Relaxed structures: GaAl3N4

In GaAl3N4, every N atom was replaced by As or Sb. Each began in the structure of GaAl3N4, and the atoms and the lattice relaxed within its symmetry.

GaAl3As4 (Cm), relaxed in r2SCAN (VASP):
{"group": "Cm", "cell": {"a": 14.886, "b": 4.006, "c": 6.929, "beta": 117.72}, "sites": [["Al", "2a", 0.001, 0.5, 0.8347], ["Al", "2a", 0.0013, 0, 0.3342], ["Al", "2a", 0.2517, 0, 0.9189], ["As", "2a", 0.1882, 0.5, 0.0208], ["As", "2a", 0.1885, 0, 0.5222], ["As", "2a", 0.4386, 0, 0.1057], ["As", "2a", 0.4389, 0.5, 0.6055], ["Ga", "2a", 0.2518, 0.5, 0.4181]]}

GaAl3Sb4 (Cm), relaxed in r2SCAN (VASP):
{"group": "Cm", "cell": {"a": 16.2, "b": 4.354, "c": 7.531, "beta": 117.68}, "sites": [["Al", "2a", 0.0009, 0.5, 0.8343], ["Al", "2a", 0.0019, 0, 0.3352], ["Al", "2a", 0.2518, 0, 0.919], ["Ga", "2a", 0.2516, 0.5, 0.4176], ["Sb", "2a", 0.1882, 0.5, 0.0218], ["Sb", "2a", 0.1891, 0, 0.5215], ["Sb", "2a", 0.4379, 0.5, 0.6044], ["Sb", "2a", 0.4387, 0, 0.1061]]}
